Relaxed structures: MnRuRhGe

Biaxial strain was applied to MnRuRhGe in the (001) plane. Positive strain is tensile. The atoms and the rest of the lattice relaxed, so that the only stress is the imposed one.

MnRuRhGe (F-43m), spin-polarized, relaxed in LDA (GPAW):
{"group": "F-43m", "cell": {"a": 5.918}, "sites": [["Ge", "4b", 0, 0, 0.5], ["Mn", "4a", 0, 0, 0], ["Rh", "4d", 0.25, 0.25, 0.75], ["Ru", "4c", 0.25, 0.25, 0.25]]}

MnRuRhGe (F-43m), spin-polarized, relaxed in r2SCAN (GPAW):
{"group": "F-43m", "cell": {"a": 6.018}, "sites": [["Ge", "4b", 0, 0, 0.5], ["Mn", "4a", 0, 0, 0], ["Rh", "4c", 0.25, 0.25, 0.25], ["Ru", "4d", 0.25, 0.25, 0.75]]}

MnRuRhGe (F-43m), -1% biaxial strain in the (001) plane, spin-polarized, relaxed in PBEsol (VASP):
{"group": "I-4m2", "cell": {"a": 4.173, "c": 6.033}, "sites": [["Ge", "2b", 0, 0, 0.5], ["Mn", "2a", 0, 0, 0], ["Rh", "2c", 0, 0.5, 0.25], ["Ru", "2d", 0, 0.5, 0.75]]}

MnRuRhGe (F-43m), -1% biaxial strain in the (001) plane, spin-polarized, relaxed in LDA (GPAW):
{"group": "I-4m2", "cell": {"a": 4.143, "c": 5.991}, "sites": [["Ge", "2b", 0, 0, 0.5], ["Mn", "2a", 0, 0, 0], ["Rh", "2c", 0, 0.5, 0.25], ["Ru", "2d", 0, 0.5, 0.75]]}

MnRuRhGe (F-43m), -1% biaxial strain in the (001) plane, spin-polarized, relaxed in r2SCAN (GPAW):
{"group": "I-4m2", "cell": {"a": 4.213, "c": 6.083}, "sites": [["Ge", "2b", 0, 0, 0.5], ["Mn", "2a", 0, 0, 0], ["Rh", "2c", 0, 0.5, 0.25], ["Ru", "2d", 0, 0.5, 0.75]]}

MnRuRhGe (F-43m), -2% biaxial strain in the (001) plane, spin-polarized, relaxed in PBEsol (VASP):
{"group": "I-4m2", "cell": {"a": 4.131, "c": 6.109}, "sites": [["Ge", "2b", 0, 0, 0.5], ["Mn", "2a", 0, 0, 0], ["Rh", "2c", 0, 0.5, 0.25], ["Ru", "2d", 0, 0.5, 0.75]]}

MnRuRhGe (F-43m), -2% biaxial strain in the (001) plane, spin-polarized, relaxed in LDA (GPAW):
{"group": "I-4m2", "cell": {"a": 4.101, "c": 6.074}, "sites": [["Ge", "2b", 0, 0, 0.5], ["Mn", "2a", 0, 0, 0], ["Rh", "2c", 0, 0.5, 0.25], ["Ru", "2d", 0, 0.5, 0.75]]}

MnRuRhGe (F-43m), -2% biaxial strain in the (001) plane, spin-polarized, relaxed in r2SCAN (GPAW):
{"group": "I-4m2", "cell": {"a": 4.171, "c": 6.154}, "sites": [["Ge", "2b", 0, 0, 0.5], ["Mn", "2a", 0, 0, 0], ["Rh", "2c", 0, 0.5, 0.25], ["Ru", "2d", 0, 0.5, 0.75]]}

MnRuRhGe (F-43m), -3% biaxial strain in the (001) plane, spin-polarized, relaxed in PBEsol (VASP):
{"group": "I-4m2", "cell": {"a": 4.089, "c": 6.194}, "sites": [["Ge", "2b", 0, 0, 0.5], ["Mn", "2a", 0, 0, 0], ["Rh", "2c", 0, 0.5, 0.25], ["Ru", "2d", 0, 0.5, 0.75]]}

MnRuRhGe (F-43m), -3% biaxial strain in the (001) plane, spin-polarized, relaxed in LDA (GPAW):
{"group": "I-4m2", "cell": {"a": 4.059, "c": 6.189}, "sites": [["Ge", "2b", 0, 0, 0.5], ["Mn", "2a", 0, 0, 0], ["Rh", "2c", 0, 0.5, 0.25], ["Ru", "2d", 0, 0.5, 0.75]]}

MnRuRhGe (F-43m), -3% biaxial strain in the (001) plane, spin-polarized, relaxed in r2SCAN (GPAW):
{"group": "I-4m2", "cell": {"a": 4.128, "c": 6.23}, "sites": [["Ge", "2b", 0, 0, 0.5], ["Mn", "2a", 0, 0, 0], ["Rh", "2c", 0, 0.5, 0.25], ["Ru", "2d", 0, 0.5, 0.75]]}

MnRuRhGe (F-43m), -3% biaxial strain in the (001) plane, other dimensions held, spin-polarized, relaxed in PBEsol (VASP):
{"group": "I-4m2", "cell": {"a": 4.089, "c": 5.962}, "sites": [["Ge", "2b", 0, 0, 0.5], ["Mn", "2a", 0, 0, 0], ["Rh", "2c", 0, 0.5, 0.25], ["Ru", "2d", 0, 0.5, 0.75]]}

MnRuRhGe (F-43m), -3% biaxial strain in the (001) plane, other dimensions held, spin-polarized, relaxed in LDA (GPAW):
{"group": "I-4m2", "cell": {"a": 4.059, "c": 5.918}, "sites": [["Ge", "2b", 0, 0, 0.5], ["Mn", "2a", 0, 0, 0], ["Rh", "2c", 0, 0.5, 0.25], ["Ru", "2d", 0, 0.5, 0.75]]}

MnRuRhGe (F-43m), -3% biaxial strain in the (001) plane, other dimensions held, spin-polarized, relaxed in r2SCAN (GPAW):
{"group": "I-4m2", "cell": {"a": 4.128, "c": 6.018}, "sites": [["Ge", "2b", 0, 0, 0.5], ["Mn", "2a", 0, 0, 0], ["Rh", "2c", 0, 0.5, 0.25], ["Ru", "2d", 0, 0.5, 0.75]]}
